Relaxed structures: Cd2Zn5S6Te

One point defect at a time was put into Cd2Zn5S6Te: S vacancy (site 2 of 6); Zn vacancy (site 2 of 5); H interstitial. The perfect cell has 42 atoms. Its lattice was held, and the atoms relaxed.

A neutral S vacancy (site 2 of 6) in Cd2Zn5S6Te (R3m), 42-atom cell, relaxed in r2SCAN:
41
Lattice="-5.9606 -3.4413 0 0 -6.8827 0 1.9869 1.1471 22.9277" pbc="T T T"
Zn -4.052 -6.928 0.356
Zn -0.146 -6.915 0.442
Zn -2.088 -3.551 0.442
S -4.092 -6.951 2.664
S -0.192 -6.923 2.765
S -2.117 -3.587 2.765
Zn -4.108 -9.238 3.297
Zn -0.12 -2.38 3.297
Zn -2.232 -5.877 3.9
S -3.874 -2.299 5.634
S 0.046 -2.206 5.634
Zn -2.023 -7.704 6.121
Zn -3.71 -4.783 6.121
Zn 0.519 -4.289 6.486
S -1.877 -7.896 8.5
S -3.803 -4.56 8.5
S 0.092 -4.535 8.699
Cd -3.797 -2.263 9.547
Cd 0.115 -2.157 9.547
Cd -1.932 -5.704 9.703
S -3.906 -2.274 12.101
S 0.052 -2.246 12.101
S -1.939 -5.708 12.206
Cd 0.083 -4.541 13.149
Cd -3.947 -4.545 13.193
Cd -1.936 -1.146 13.193
S -3.989 -4.594 15.735
S -0.006 -4.592 15.708
S -1.999 -1.157 15.735
Zn -3.994 -9.184 16.468
Zn -1.996 -5.741 16.463
Zn -0.016 -2.309 16.468
S -4.022 -9.203 18.808
S -2.028 -5.759 18.81
S -0.047 -2.323 18.808
Zn -4.024 -6.912 19.542
Zn -2.038 -3.465 19.555
Zn -0.046 -0.032 19.555
Te -2.111 -3.471 22.205
Te 1.889 -3.498 22.187
Te -0.088 -0.093 22.205

A neutral S vacancy (site 2 of 6) in Cd2Zn5S6Te (R3m), 42-atom cell, relaxed in PBEsol:
41
Lattice="-5.9155 -3.4153 0 0 -6.8306 0 1.9718 1.1384 22.7597" pbc="T T T"
Zn -4.021 -6.875 0.358
Zn -0.152 -6.862 0.449
Zn -2.075 -3.531 0.449
S -4.064 -6.9 2.653
S -0.204 -6.871 2.758
S -2.109 -3.572 2.758
Zn -4.085 -9.172 3.283
Zn -0.126 -2.367 3.283
Zn -2.217 -5.834 3.866
S -3.835 -2.289 5.602
S 0.044 -2.177 5.602
Zn -2.013 -7.625 6.074
Zn -3.667 -4.761 6.074
Zn 0.517 -4.255 6.446
S -1.86 -7.836 8.44
S -3.773 -4.524 8.44
S 0.088 -4.503 8.651
Cd -3.767 -2.244 9.479
Cd 0.117 -2.141 9.479
Cd -1.924 -5.664 9.638
S -3.875 -2.257 12.01
S 0.052 -2.227 12.01
S -1.924 -5.665 12.119
Cd 0.084 -4.505 13.045
Cd -3.918 -4.51 13.092
Cd -1.921 -1.138 13.092
S -3.955 -4.557 15.612
S -0.003 -4.555 15.582
S -1.981 -1.147 15.612
Zn -3.961 -9.112 16.336
Zn -1.976 -5.695 16.331
Zn -0.013 -2.29 16.336
S -3.989 -9.132 18.666
S -2.009 -5.714 18.669
S -0.044 -2.304 18.666
Zn -3.99 -6.858 19.39
Zn -2.02 -3.437 19.404
Zn -0.043 -0.031 19.404
Te 1.874 -3.472 22.019
Te -2.103 -3.443 22.039
Te -0.089 -0.1 22.039

A neutral Zn vacancy (site 2 of 5) in Cd2Zn5S6Te (R3m), 42-atom cell, spin-polarized, relaxed in r2SCAN:
41
Lattice="-5.9606 -3.4413 0 0 -6.8827 0 1.9869 1.1471 22.9277" pbc="T T T"
Zn -3.985 -6.889 0.491
Zn -1.987 -3.426 0.489
Zn 0.013 -0.007 0.489
S -4.049 -6.926 2.685
S -1.987 -3.356 2.684
S 0.074 -0.043 2.684
Zn -3.974 -2.295 3.331
Zn -0.001 -2.294 3.331
S -1.99 -5.737 5.69
S -3.976 -2.296 5.68
S -0.003 -2.295 5.68
Zn -1.989 -8.004 6.311
Zn -3.953 -4.604 6.311
Zn -0.026 -4.604 6.31
S -1.989 -8.026 8.682
S -3.972 -4.592 8.682
S -0.006 -4.592 8.681
Cd -3.976 -2.295 9.64
Cd -0.002 -2.296 9.64
Cd -1.989 -5.737 9.661
S -1.985 -5.735 12.21
S -3.974 -2.293 12.195
S 0.001 -2.294 12.195
Cd -3.976 -4.586 13.181
Cd 0.004 -4.586 13.184
Cd -1.986 -1.151 13.181
S -3.973 -4.587 15.744
S 0.003 -4.587 15.747
S -1.985 -1.147 15.744
Zn -1.986 -5.735 16.421
Zn -3.971 -2.294 16.423
Zn 0.002 -2.292 16.423
S -1.987 -5.736 18.781
S -3.969 -2.294 18.783
S 0.002 -2.291 18.783
Zn -3.974 -6.883 19.465
Zn 0.002 -6.878 19.465
Zn -1.982 -3.442 19.465
Te -3.99 -6.892 22.137
Te 0 -6.862 22.137
Te -1.969 -3.451 22.137

A neutral Zn vacancy (site 2 of 5) in Cd2Zn5S6Te (R3m), 42-atom cell, spin-polarized, relaxed in PBEsol:
41
Lattice="-5.9155 -3.4153 0 0 -6.8306 0 1.9718 1.1384 22.7597" pbc="T T T"
Zn -3.963 -6.842 0.498
Zn -1.971 -3.391 0.497
Zn 0.022 -0.012 0.497
S -3.997 -6.862 2.687
S -1.972 -3.354 2.686
S 0.053 -0.031 2.686
Zn -3.944 -2.278 3.313
Zn -0.001 -2.277 3.313
S -1.973 -5.693 5.575
S -3.944 -2.277 5.652
S -0.001 -2.277 5.652
Zn -1.973 -7.911 6.26
Zn -3.894 -4.583 6.26
Zn -0.051 -4.583 6.259
S -1.972 -7.967 8.624
S -3.942 -4.555 8.624
S -0.003 -4.555 8.623
Cd -1.972 -5.692 9.589
Cd -3.944 -2.277 9.58
Cd 0 -2.277 9.58
S -3.944 -9.107 12.107
S -1.971 -5.692 12.115
S 0 -2.278 12.107
Cd -3.945 -4.553 13.084
Cd 0.002 -4.553 13.087
Cd -1.972 -1.14 13.084
S -3.944 -4.553 15.62
S 0.001 -4.553 15.624
S -1.971 -1.139 15.62
Zn -1.973 -5.693 16.294
Zn -3.942 -2.277 16.295
Zn 0 -2.275 16.295
S -1.974 -5.693 18.64
S -3.941 -2.278 18.641
S 0.001 -2.274 18.641
Zn -3.945 -6.832 19.319
Zn 0 -6.827 19.319
Zn -1.969 -3.417 19.319
Te -3.964 -6.843 21.971
Te 0.001 -6.805 21.971
Te -1.949 -3.428 21.971

A neutral H interstitial in Cd2Zn5S6Te (R3m), 42-atom cell, relaxed in r2SCAN:
43
Lattice="-5.9606 -3.4413 0 0 -6.8827 0 1.9869 1.1471 22.9277" pbc="T T T"
Zn -3.942 -6.82 0.316
Zn -1.917 -3.445 0.316
Zn -0.04 -0.023 0.364
S -3.959 -6.865 2.624
S -1.964 -3.438 2.624
S 0.015 0.009 2.653
Zn -1.976 -5.724 3.342
Zn -3.949 -2.28 3.323
Zn 0.015 -2.29 3.342
S -1.974 -5.727 5.666
S -3.958 -2.285 5.654
S 0.014 -2.287 5.666
Zn -3.96 -4.578 6.362
Zn 0.016 -4.582 6.362
Zn -1.975 -1.14 6.364
S -3.963 -4.581 8.684
S 0.012 -4.584 8.684
S -1.977 -1.142 8.685
Cd -1.977 -5.729 9.675
Cd -3.963 -2.288 9.68
Cd 0.011 -2.289 9.675
S -1.987 -5.735 12.196
S -3.975 -2.295 12.2
S 0 -2.294 12.196
Cd -3.974 -4.59 13.198
Cd -0.002 -4.588 13.198
Cd -1.987 -1.147 13.195
S -3.98 -4.595 15.735
S -0.008 -4.59 15.735
S -1.996 -1.153 15.732
Zn -1.991 -5.743 16.424
Zn -3.985 -2.301 16.422
Zn -0.009 -2.294 16.424
S -1.999 -5.753 18.763
S -3.993 -2.305 18.761
S -0.021 -2.296 18.763
Zn -3.998 -6.893 19.418
Zn -2.008 -3.458 19.418
Zn -0.019 -0.011 19.469
H -2.233 -1.289 21.542
Te -3.892 -6.91 22.063
Te -1.969 -3.357 22.063
Te 0.002 0.001 22.117

A neutral H interstitial in Cd2Zn5S6Te (R3m), 42-atom cell, relaxed in PBEsol:
43
Lattice="-5.9155 -3.4153 0 0 -6.8306 0 1.9718 1.1384 22.7597" pbc="T T T"
Zn -3.915 -6.757 0.321
Zn -1.894 -3.428 0.321
Zn -0.042 -0.024 0.355
S -3.929 -6.812 2.613
S -1.948 -3.412 2.613
S 0.014 0.008 2.633
Zn -1.959 -5.682 3.322
Zn -3.921 -2.264 3.299
Zn 0.015 -2.271 3.322
S -1.959 -5.685 5.634
S -3.929 -2.268 5.62
S 0.013 -2.27 5.634
Zn -3.931 -4.543 6.321
Zn 0.016 -4.548 6.321
Zn -1.961 -1.132 6.323
S -3.935 -4.547 8.632
S 0.011 -4.549 8.632
S -1.964 -1.134 8.634
Cd -1.963 -5.686 9.612
Cd -3.935 -2.272 9.618
Cd 0.01 -2.272 9.612
S -1.974 -5.693 12.109
S -3.947 -2.279 12.113
S -0.002 -2.278 12.109
Cd -3.946 -4.557 13.099
Cd -0.004 -4.554 13.099
Cd -1.974 -1.14 13.096
S -3.953 -4.562 15.612
S -0.011 -4.558 15.612
S -1.984 -1.146 15.609
Zn -1.979 -5.702 16.292
Zn -3.957 -2.285 16.291
Zn -0.012 -2.279 16.292
S -1.988 -5.712 18.62
S -3.966 -2.29 18.618
S -0.025 -2.281 18.62
Zn -3.972 -6.843 19.265
Zn -1.997 -3.434 19.265
Zn -0.024 -0.014 19.316
H -2.148 -1.24 21.388
Te -3.856 -6.86 21.89
Te -1.953 -3.325 21.89
Te -0.01 -0.006 21.945
